Relaxed structures: Hf5NbFe4

Films of Hf5NbFe4 with (110) faces were cut to different thicknesses. Each has the bulk's composition, and bare surfaces. The in-plane lattice was held at the bulk's, and all atoms relaxed.

The (110) surface of Hf5NbFe4 (P4/mmm), 4.4 Å film, relaxed in r2SCAN:
20
Lattice="16.5049 0 0 0 4.4302 0 0 0 15.199" pbc="T T F"
Hf 0 2.215 6.488
Hf 3.102 2.215 6.486
Hf 6.133 2.215 6.47
Hf 10.372 2.215 6.47
Hf 13.403 2.215 6.486
Fe 4.7 0 6.728
Fe 11.805 0 6.728
Fe 1.556 0 6.754
Nb 8.252 0 6.788
Fe 14.949 0 6.754
Fe 1.556 2.215 8.445
Nb 8.252 2.215 8.411
Fe 14.949 2.215 8.445
Fe 4.7 2.215 8.471
Fe 11.805 2.215 8.471
Hf 0 0 8.711
Hf 3.102 0 8.713
Hf 6.133 0 8.729
Hf 10.372 0 8.729
Hf 13.403 0 8.713

The (110) surface of Hf5NbFe4 (P4/mmm), 4.4 Å film, relaxed in PBEsol:
20
Lattice="16.309 0 0 0 4.3983 0 0 0 15.199" pbc="T T F"
Hf 0 2.199 6.492
Hf 3.077 2.199 6.491
Hf 6.097 2.199 6.461
Hf 10.212 2.199 6.461
Hf 13.232 2.199 6.491
Fe 4.674 0 6.744
Fe 11.635 0 6.744
Fe 1.548 0 6.76
Nb 8.154 0 6.787
Fe 14.761 0 6.76
Fe 1.548 2.199 8.439
Nb 8.154 2.199 8.412
Fe 14.761 2.199 8.439
Fe 4.674 2.199 8.455
Fe 11.635 2.199 8.455
Hf 0 0 8.707
Hf 3.077 0 8.709
Hf 6.097 0 8.738
Hf 10.212 0 8.738
Hf 13.232 0 8.709

The (110) surface of Hf5NbFe4 (P4/mmm), 6.6 Å film, spin-polarized, relaxed in r2SCAN:
30
Lattice="16.5049 0 0 0 4.4302 0 0 0 17.3981" pbc="T T F"
Hf 0 2.215 6.425
Hf 3.13 2.215 6.419
Hf 6.25 2.215 6.449
Hf 10.255 2.215 6.449
Hf 13.375 2.215 6.419
Fe 1.575 0 6.523
Fe 4.707 0 6.512
Fe 11.798 0 6.512
Fe 14.93 0 6.523
Nb 8.252 0 6.768
Hf 0 0 8.699
Hf 3.104 0 8.699
Hf 6.165 0 8.699
Hf 10.34 0 8.699
Hf 13.401 0 8.699
Fe 1.563 2.215 8.699
Fe 4.695 2.215 8.699
Nb 8.252 2.215 8.699
Fe 11.81 2.215 8.699
Fe 14.942 2.215 8.699
Nb 8.252 0 10.63
Fe 1.575 0 10.875
Fe 4.707 0 10.886
Fe 11.798 0 10.886
Fe 14.93 0 10.875
Hf 6.25 2.215 10.949
Hf 10.255 2.215 10.949
Hf 0 2.215 10.974
Hf 3.13 2.215 10.979
Hf 13.375 2.215 10.979

The (110) surface of Hf5NbFe4 (P4/mmm), 6.6 Å film, spin-polarized, relaxed in PBEsol:
30
Lattice="16.309 0 0 0 4.3983 0 0 0 17.3981" pbc="T T F"
Hf 0 2.199 6.481
Hf 3.059 2.199 6.473
Hf 6.09 2.199 6.481
Hf 10.219 2.199 6.481
Hf 13.25 2.199 6.473
Fe 1.52 0 6.644
Fe 14.789 0 6.644
Fe 4.625 0 6.664
Fe 11.684 0 6.664
Nb 8.154 0 6.835
Hf 0 0 8.699
Hf 3.055 0 8.699
Hf 6.059 0 8.699
Hf 10.25 0 8.699
Hf 13.254 0 8.699
Fe 1.539 2.199 8.699
Fe 4.608 2.199 8.699
Nb 8.154 2.199 8.699
Fe 11.701 2.199 8.699
Fe 14.77 2.199 8.699
Nb 8.154 0 10.563
Fe 4.625 0 10.734
Fe 11.684 0 10.734
Fe 1.52 0 10.754
Fe 14.789 0 10.754
Hf 0 2.199 10.917
Hf 3.059 2.199 10.925
Hf 6.09 2.199 10.917
Hf 10.219 2.199 10.917
Hf 13.25 2.199 10.925

The (110) surface of Hf5NbFe4 (P4/mmm), 8.8 Å film, relaxed in r2SCAN:
40
Lattice="16.5049 0 0 0 4.4302 0 0 0 19.5971" pbc="T T F"
Hf 6.14 2.215 6.43
Hf 10.365 2.215 6.43
Hf 0 2.215 6.483
Hf 3.105 2.215 6.464
Hf 13.4 2.215 6.464
Nb 8.252 0 6.644
Fe 1.563 0 6.696
Fe 4.724 0 6.678
Fe 11.781 0 6.678
Fe 14.942 0 6.696
Nb 8.252 2.215 8.549
Hf 0 0 8.695
Hf 3.128 0 8.69
Hf 6.26 0 8.681
Hf 10.245 0 8.681
Hf 13.377 0 8.69
Fe 1.575 2.215 8.673
Fe 4.72 2.215 8.654
Fe 11.784 2.215 8.654
Fe 14.93 2.215 8.673
Fe 1.575 0 10.924
Fe 4.72 0 10.943
Fe 11.784 0 10.943
Fe 14.93 0 10.924
Hf 0 2.215 10.903
Hf 3.128 2.215 10.907
Hf 6.26 2.215 10.916
Hf 10.245 2.215 10.916
Hf 13.377 2.215 10.907
Nb 8.252 0 11.049
Fe 1.563 2.215 12.901
Fe 4.724 2.215 12.919
Fe 11.781 2.215 12.919
Fe 14.942 2.215 12.901
Nb 8.252 2.215 12.953
Hf 0 0 13.114
Hf 3.105 0 13.133
Hf 13.4 0 13.133
Hf 6.14 0 13.167
Hf 10.365 0 13.167

The (110) surface of Hf5NbFe4 (P4/mmm), 8.8 Å film, relaxed in PBEsol:
40
Lattice="16.309 0 0 0 4.3983 0 0 0 19.5971" pbc="T T F"
Hf 0 2.199 6.51
Hf 3.069 2.199 6.493
Hf 6.09 2.199 6.453
Hf 10.219 2.199 6.453
Hf 13.24 2.199 6.493
Fe 1.552 0 6.719
Fe 4.684 0 6.697
Nb 8.154 0 6.657
Fe 11.625 0 6.697
Fe 14.757 0 6.719
Nb 8.154 2.199 8.557
Hf 0 0 8.705
Hf 3.102 0 8.7
Hf 6.205 0 8.69
Hf 10.104 0 8.69
Hf 13.207 0 8.7
Fe 1.564 2.199 8.677
Fe 4.69 2.199 8.653
Fe 11.619 2.199 8.653
Fe 14.745 2.199 8.677
Fe 1.564 0 10.92
Fe 4.69 0 10.944
Fe 11.619 0 10.944
Fe 14.745 0 10.92
Hf 0 2.199 10.892
Hf 3.102 2.199 10.897
Hf 6.205 2.199 10.907
Hf 10.104 2.199 10.907
Hf 13.207 2.199 10.897
Nb 8.154 0 11.04
Fe 1.552 2.199 12.878
Fe 4.684 2.199 12.9
Nb 8.154 2.199 12.94
Fe 11.625 2.199 12.9
Fe 14.757 2.199 12.878
Hf 0 0 13.087
Hf 3.069 0 13.104
Hf 6.09 0 13.144
Hf 10.219 0 13.144
Hf 13.24 0 13.104
